Relaxed structures: CdZn3S3Se

In strained CdZn3S3Se, one Zn atom in 12 (next to 4 S) was replaced by Mg or Al. All runs used one cell of 32 atoms, in which the atoms and the lattice normal to the strained plane relaxed.

Mg substituting for Zn (next to 4 S) in CdZn3S3Se (P3m1), under +3% of biaxial strain in the (0001) plane (on the ordered crystal's own axes), 1 in 12, relaxed in PBEsol (VASP):
{"group": "P3m1", "cell": {"a": 8.052, "c": 12.706}, "sites": [["Cd", "1c", "2/3", "1/3", 0.0019], ["Cd", "3d", 0.1675, 0.335, 0.0006], ["Mg", "1a", 0, 0, 0.2599], ["S", "1a", 0, 0, 0.0692], ["S", "1c", "2/3", "1/3", 0.3097], ["S", "1c", "2/3", "1/3", 0.8026], ["S", "3d", 0, 0.5, 0.0751], ["S", "3d", 0.1667, 0.3335, 0.8019], ["S", "3d", 0.1721, 0.3441, 0.3126], ["Se", "1b", "1/3", "2/3", 0.5598], ["Se", "3d", 0.3335, 0.1668, 0.5569], ["Zn", "1b", "1/3", "2/3", 0.7516], ["Zn", "1c", "2/3", "1/3", 0.4927], ["Zn", "3d", 0.0014, 0.5007, 0.2583], ["Zn", "3d", 0.1678, 0.3357, 0.4952], ["Zn", "3d", 0.3336, 0.1668, 0.7502]]}

Al substituting for Zn (next to 4 S) in CdZn3S3Se (P3m1), under +3% of biaxial strain in the (0001) plane (on the ordered crystal's own axes), 1 in 12, relaxed in PBEsol (VASP):
{"group": "P3m1", "cell": {"a": 8.052, "c": 12.72}, "sites": [["Al", "1a", 0, 0, 0.2598], ["Cd", "1c", "2/3", "1/3", 0.9982], ["Cd", "3d", 0.1682, 0.3364, 0.0005], ["S", "1a", 0, 0, 0.0802], ["S", "1c", "2/3", "1/3", 0.3122], ["S", "1c", "2/3", "1/3", 0.8007], ["S", "3d", 0.1632, 0.3264, 0.3096], ["S", "3d", 0.1665, 0.333, 0.8024], ["S", "3d", 0.5007, 0.0014, 0.0749], ["Se", "1b", "1/3", "2/3", 0.5545], ["Se", "3d", 0.3335, 0.1668, 0.5578], ["Zn", "1b", "1/3", "2/3", 0.7505], ["Zn", "1c", "2/3", "1/3", 0.4955], ["Zn", "3d", 0.1654, 0.3309, 0.4955], ["Zn", "3d", 0.3331, 0.1665, 0.7521], ["Zn", "3d", 0.5034, 0.0068, 0.2566]]}
